Relaxed structures: Pb2HfZrO6

Hydrostatic pressure was applied to Pb2HfZrO6. The atoms and the lattice relaxed at each pressure.

Pb2HfZrO6 (P1), relaxed in rev-vdW-DF2 (VASP):
10
Lattice="4.1366 -4.1246 0.0333 4.1838 4.1724 0.0164 -0.0377 -0.0089 4.1449" pbc="T T T"
Pb 4.088 -4.032 0.095
Pb 3.9 0.329 0.081
O 5.878 -2.278 0.188
O 5.623 2.131 0.174
Hf 5.861 -1.997 2.242
O 1.338 -0.018 2.246
Zr 5.944 2.106 2.23
O 3.768 -1.888 2.304
O 6.028 0.007 2.318
O 3.745 1.728 2.256

Pb2HfZrO6 (P1), relaxed in HISS (our DFT code):
10
Lattice="4.1481 -4.1348 0.0338 4.2003 4.1878 0.024 -0.0336 -0.0055 4.1145" pbc="T T T"
Pb 4.199 -4.04 0.134
Pb 3.926 0.432 0.111
O 5.882 -2.316 0.188
O 5.627 2.125 0.18
Hf 5.866 -1.971 2.236
O 1.402 -0.039 2.228
O 3.746 1.802 2.243
Zr 5.991 2.107 2.229
O 3.775 -2.006 2.252
O 5.925 0.02 2.271

Pb2HfZrO6 (P1), at 1.5 GPa, relaxed in PBEsol (our DFT code):
10
Lattice="4.1129 -4.103 0.0324 4.1579 4.1487 0.0241 -0.0339 -0.0046 4.1142" pbc="T T T"
Pb 4.073 -4.027 0.133
Pb 3.867 0.337 0.124
O 5.852 -2.285 0.185
O 5.579 2.124 0.178
Hf 5.826 -1.975 2.233
O 1.317 -0.021 2.22
O 3.728 1.71 2.234
Zr 5.915 2.097 2.228
O 3.747 -1.862 2.256
O 6.004 0.016 2.273

Pb2HfZrO6 (P1), at 1.5 GPa, relaxed in r2SCAN (our DFT code):
10
Lattice="4.1438 -4.1297 0.0334 4.1907 4.1773 0.0208 -0.0354 -0.0068 4.1253" pbc="T T T"
Pb 4.144 -4.043 0.112
Pb 3.906 0.377 0.096
O 5.882 -2.299 0.188
O 5.622 2.128 0.178
Hf 5.866 -1.98 2.236
O 1.369 -0.029 2.237
O 3.744 1.763 2.249
Zr 5.973 2.105 2.228
O 3.774 -1.944 2.276
O 5.978 0.012 2.291

Pb2HfZrO6 (P1), at 1.5 GPa, relaxed in HSE06 (our DFT code):
10
Lattice="4.1404 -4.1386 0.0312 4.1789 4.1776 -0.0078 -0.0508 -0.0198 4.16" pbc="T T T"
O 5.742 -2.192 0.199
O 5.742 1.979 0.177
Hf 5.876 -2.024 2.213
Zr 5.906 2.132 2.186
O 3.738 -2.207 2.378
O 1.556 -0.029 2.362
O 5.716 -0.016 2.376
O 3.745 1.953 2.36
Pb 4.003 0.27 4.046
Pb 4.001 -3.912 4.07

Pb2HfZrO6 (P1), at 3 GPa, relaxed in PBEsol (our DFT code):
10
Lattice="4.0904 -4.0826 0.0319 4.1296 4.1225 0.0261 -0.033 -0.0034 4.1102" pbc="T T T"
Pb 3.835 0.301 0.133
O 5.825 -2.27 0.185
Pb 8.148 0.109 0.166
O 5.548 2.115 0.178
Hf 5.795 -1.974 2.232
O 3.727 -1.802 2.249
O 1.282 -0.015 2.215
O 3.712 1.669 2.23
Zr 5.87 2.085 2.228
O 6.02 0.014 2.267

Pb2HfZrO6 (P1), at 3 GPa, relaxed in r2SCAN (our DFT code):
10
Lattice="4.1226 -4.111 0.0325 4.165 4.154 0.0248 -0.0336 -0.0043 4.1176" pbc="T T T"
Pb 4.096 -4.033 0.131
Pb 3.874 0.349 0.121
O 5.862 -2.291 0.186
O 5.587 2.124 0.179
Hf 5.838 -1.977 2.235
O 1.331 -0.022 2.224
O 3.731 1.721 2.239
Zr 5.932 2.096 2.23
O 3.757 -1.885 2.258
O 5.998 0.012 2.275

Pb2HfZrO6 (P1), at 3 GPa, relaxed in HSE06 (our DFT code):
10
Lattice="4.1248 -4.1124 0.0326 4.1714 4.1597 0.0224 -0.0347 -0.0056 4.1094" pbc="T T T"
Pb 4.125 -4.029 0.118
Pb 3.891 0.378 0.104
O 5.86 -2.298 0.187
O 5.596 2.122 0.178
Hf 5.838 -1.972 2.228
O 1.355 -0.03 2.226
O 3.732 1.751 2.239
Zr 5.942 2.097 2.222
O 3.753 -1.928 2.261
O 5.957 0.017 2.277

Pb2HfZrO6 (P1), at 6 GPa, relaxed in PBEsol (our DFT code) (doubtful):
10
Lattice="4.0509 -4.0458 0.0317 4.0804 4.076 0.0268 -0.0323 -0.0029 4.104" pbc="T T T"
Pb 3.781 0.238 0.13
O 5.775 -2.235 0.184
Pb 8.004 0.086 0.163
O 5.501 2.096 0.178
Hf 5.739 -1.971 2.226
O 1.228 -0.006 2.214
O 3.681 1.607 2.229
Zr 5.791 2.061 2.222
O 3.692 -1.712 2.25
O 6.034 0.01 2.27

Pb2HfZrO6 (P1), at 6 GPa, relaxed in rev-vdW-DF2 (VASP):
10
Lattice="4.0547 -4.0504 0.0306 4.0749 4.0713 0.0303 -0.0313 -0.0005 4.127" pbc="T T T"
O 5.778 -2.206 0.184
Pb 7.966 0.058 0.195
Pb 3.76 0.2 0.164
O 5.519 2.09 0.182
Hf 5.737 -1.988 2.246
O 3.699 -1.673 2.236
O 1.221 0.001 2.215
O 3.68 1.593 2.233
Zr 5.779 2.05 2.246
O 6.08 -0.001 2.254

Pb2HfZrO6 (P1), at 6 GPa, relaxed in r2SCAN (our DFT code):
10
Lattice="4.0804 -4.0726 0.0336 4.1133 4.1061 0.0219 -0.0341 -0.0063 4.1136" pbc="T T T"
Pb 8.107 0.1 0.121
Pb 3.821 0.28 0.086
O 5.811 -2.259 0.187
O 5.533 2.108 0.176
Hf 5.778 -1.977 2.223
O 1.271 -0.013 2.234
O 3.7 1.653 2.246
Zr 5.847 2.072 2.214
O 3.718 -1.788 2.286
O 6.013 0.006 2.305

Pb2HfZrO6 (P1), at 6 GPa, relaxed in HSE06 (our DFT code):
10
Lattice="4.0847 -4.076 0.0333 4.1214 4.1134 0.0204 -0.035 -0.0069 4.1023" pbc="T T T"
Pb 4.029 -4.004 0.094
Pb 3.84 0.311 0.076
O 5.811 -2.272 0.186
O 5.54 2.109 0.176
Hf 5.781 -1.973 2.218
O 1.294 -0.02 2.23
O 3.703 1.683 2.243
Zr 5.861 2.074 2.208
O 3.717 -1.831 2.281
O 5.974 0.012 2.299

Pb2HfZrO6 (P1), at 6 GPa, relaxed in HISS (our DFT code):
10
Lattice="4.0752 -4.0665 0.0349 4.1108 4.1027 0.018 -0.0353 -0.009 4.0979" pbc="T T T"
Pb 3.846 0.308 0.03
Pb 4.023 -3.981 0.057
O 5.794 -2.271 0.188
O 5.524 2.102 0.174
Hf 5.768 -1.971 2.207
O 1.3 -0.02 2.245
Zr 5.843 2.069 2.194
O 3.708 -1.848 2.311
O 5.935 0.011 2.33
O 3.696 1.688 2.258
